Relaxed structures: ZrTi3O8

A uniaxial stress strained ZrTi3O8 along [001]. Positive strain is tensile. Indices refer to the conventional cell of the ordered crystal (P-4m2). The atoms and the rest of the lattice relaxed, so that the only stress is the imposed one.

ZrTi3O8 (P-4m2), -3% uniaxial strain along [001], relaxed in PBE (Quantum ESPRESSO):
{"group": "P-4m2", "cell": {"a": 3.895, "c": 9.68}, "sites": [["O", "2e", 0, 0, 0.2975], ["O", "2f", 0.5, 0.5, 0.2252], ["O", "2g", 0, 0.5, 0.0585], ["O", "2g", 0, 0.5, 0.465], ["Ti", "1d", 0, 0, 0.5], ["Ti", "2g", 0, 0.5, 0.2636], ["Zr", "1b", 0.5, 0.5, 0]]}

ZrTi3O8 (P-4m2), -1.5% uniaxial strain along [001], relaxed in PBE (Quantum ESPRESSO):
{"group": "P-4m2", "cell": {"a": 3.878, "c": 9.83}, "sites": [["O", "2e", 0, 0, 0.2995], ["O", "2f", 0.5, 0.5, 0.2233], ["O", "2g", 0, 0.5, 0.0602], ["O", "2g", 0, 0.5, 0.463], ["Ti", "1d", 0, 0, 0.5], ["Ti", "2g", 0, 0.5, 0.2635], ["Zr", "1b", 0.5, 0.5, 0]]}

ZrTi3O8 (P-4m2), +1.5% uniaxial strain along [001], relaxed in PBE (Quantum ESPRESSO):
{"group": "P-4m2", "cell": {"a": 3.842, "c": 10.13}, "sites": [["O", "2e", 0, 0, 0.303], ["O", "2f", 0.5, 0.5, 0.2198], ["O", "2g", 0, 0.5, 0.0631], ["O", "2g", 0, 0.5, 0.4593], ["Ti", "1d", 0, 0, 0.5], ["Ti", "2g", 0, 0.5, 0.2632], ["Zr", "1b", 0.5, 0.5, 0]]}

ZrTi3O8 (P-4m2), +3% uniaxial strain along [001], relaxed in PBE (Quantum ESPRESSO):
{"group": "P-4m2", "cell": {"a": 3.824, "c": 10.279}, "sites": [["O", "2e", 0, 0, 0.3045], ["O", "2f", 0.5, 0.5, 0.2182], ["O", "2g", 0, 0.5, 0.0644], ["O", "2g", 0, 0.5, 0.4576], ["Ti", "1d", 0, 0, 0.5], ["Ti", "2g", 0, 0.5, 0.2631], ["Zr", "1b", 0.5, 0.5, 0]]}

ZrTi3O8 (P-4m2), +3% uniaxial strain along [001], other dimensions held, relaxed in PBE (Quantum ESPRESSO):
{"group": "P-4m2", "cell": {"a": 3.86, "c": 10.279}, "sites": [["O", "2e", 0, 0, 0.3046], ["O", "2f", 0.5, 0.5, 0.2183], ["O", "2g", 0, 0.5, 0.0637], ["O", "2g", 0, 0.5, 0.4574], ["Ti", "1d", 0, 0, 0.5], ["Ti", "2g", 0, 0.5, 0.263], ["Zr", "1b", 0.5, 0.5, 0]]}
